Relaxed structures: C

Shear strain was applied to pure C between [001] and [110]. The strain is the decrease of the right angle between them, in hundredths of a radian. Only the atoms relaxed in the strained cells.

C (Fd-3m), relaxed in N12 (VASP):
{"group": "Fd-3m", "origin": 2, "cell": {"a": 3.533}, "sites": [["C", "8b", 0.125, 0.125, 0.625]]}

C (Fd-3m), relaxed in HISS (our DFT code):
{"group": "Fd-3m", "origin": 2, "cell": {"a": 3.528}, "sites": [["C", "8b", 0.125, 0.125, 0.625]]}

C (Fd-3m), +1.12% shear strain between [001] and [110], relaxed in r2SCAN (our DFT code):
{"group": "C2/m", "cell": {"a": 4.337, "b": 2.518, "c": 2.518, "beta": 124.84}, "sites": [["C", "4i", 0.125, 0, 0.3749]]}

C (Fd-3m), +1.12% shear strain between [001] and [110], relaxed in PBEsol (VASP):
{"group": "C2/m", "cell": {"a": 4.333, "b": 2.515, "c": 2.515, "beta": 124.84}, "sites": [["C", "4i", 0.125, 0, 0.3748]]}

C (Fd-3m), +1.12% shear strain between [001] and [110], relaxed in N12 (VASP):
{"group": "C2/m", "cell": {"a": 4.304, "b": 2.498, "c": 2.498, "beta": 124.84}, "sites": [["C", "4i", 0.125, 0, 0.3749]]}

C (Fd-3m), +1.12% shear strain between [001] and [110], relaxed in LDA (our DFT code):
{"group": "C2/m", "cell": {"a": 4.303, "b": 2.497, "c": 2.497, "beta": 124.84}, "sites": [["C", "4i", 0.125, 0, 0.3748]]}

C (Fd-3m), +1.12% shear strain between [001] and [110], relaxed in r2SCAN+D3(BJ)-ATM (our DFT code):
{"group": "C2/m", "cell": {"a": 4.332, "b": 2.514, "c": 2.514, "beta": 124.84}, "sites": [["C", "4i", 0.125, 0, 0.3749]]}

C (Fd-3m), +1.12% shear strain between [001] and [110], relaxed in HSE06 (our DFT code):
{"group": "C2/m", "cell": {"a": 4.319, "b": 2.507, "c": 2.507, "beta": 124.84}, "sites": [["C", "4i", 0.125, 0, 0.3748]]}

C (Fd-3m), +1.12% shear strain between [001] and [110], relaxed in HISS (our DFT code):
{"group": "C2/m", "cell": {"a": 4.298, "b": 2.495, "c": 2.495, "beta": 124.84}, "sites": [["C", "4i", 0.125, 0, 0.3748]]}

C (Fd-3m), +2.25% shear strain between [001] and [110], relaxed in r2SCAN (our DFT code):
{"group": "C2/m", "cell": {"a": 4.314, "b": 2.518, "c": 2.518, "beta": 124.4}, "sites": [["C", "4i", 0.1251, 0, 0.3748]]}

C (Fd-3m), +2.25% shear strain between [001] and [110], relaxed in PBEsol (VASP):
{"group": "C2/m", "cell": {"a": 4.31, "b": 2.515, "c": 2.515, "beta": 124.4}, "sites": [["C", "4i", 0.1251, 0, 0.3746]]}

C (Fd-3m), +2.25% shear strain between [001] and [110], relaxed in r2SCAN+D3(BJ)-ATM (our DFT code):
{"group": "C2/m", "cell": {"a": 4.309, "b": 2.514, "c": 2.514, "beta": 124.4}, "sites": [["C", "4i", 0.1251, 0, 0.3748]]}

C (Fd-3m), +2.25% shear strain between [001] and [110], relaxed in HSE06 (our DFT code):
{"group": "C2/m", "cell": {"a": 4.296, "b": 2.507, "c": 2.507, "beta": 124.4}, "sites": [["C", "4i", 0.1251, 0, 0.3746]]}

C (Fd-3m), +3.38% shear strain between [001] and [110], relaxed in r2SCAN (our DFT code):
{"group": "C2/m", "cell": {"a": 4.291, "b": 2.518, "c": 2.518, "beta": 123.97}, "sites": [["C", "4i", 0.1251, 0, 0.3748]]}

C (Fd-3m), +3.38% shear strain between [001] and [110], relaxed in PBEsol (VASP):
{"group": "C2/m", "cell": {"a": 4.287, "b": 2.515, "c": 2.515, "beta": 123.97}, "sites": [["C", "4i", 0.1251, 0, 0.3744]]}

C (Fd-3m), +3.38% shear strain between [001] and [110], relaxed in N12 (VASP):
{"group": "C2/m", "cell": {"a": 4.258, "b": 2.498, "c": 2.499, "beta": 123.97}, "sites": [["C", "4i", 0.1251, 0, 0.3749]]}

C (Fd-3m), +3.38% shear strain between [001] and [110], relaxed in LDA (our DFT code):
{"group": "C2/m", "cell": {"a": 4.257, "b": 2.497, "c": 2.498, "beta": 123.97}, "sites": [["C", "4i", 0.1251, 0, 0.3744]]}

C (Fd-3m), +3.38% shear strain between [001] and [110], relaxed in r2SCAN+D3(BJ)-ATM (our DFT code):
{"group": "C2/m", "cell": {"a": 4.285, "b": 2.514, "c": 2.515, "beta": 123.97}, "sites": [["C", "4i", 0.1251, 0, 0.3747]]}

C (Fd-3m), +3.38% shear strain between [001] and [110], relaxed in HSE06 (our DFT code):
{"group": "C2/m", "cell": {"a": 4.273, "b": 2.507, "c": 2.507, "beta": 123.97}, "sites": [["C", "4i", 0.1251, 0, 0.3745]]}

C (Fd-3m), +3.38% shear strain between [001] and [110], relaxed in HISS (our DFT code):
{"group": "C2/m", "cell": {"a": 4.252, "b": 2.495, "c": 2.495, "beta": 123.97}, "sites": [["C", "4i", 0.1251, 0, 0.3744]]}
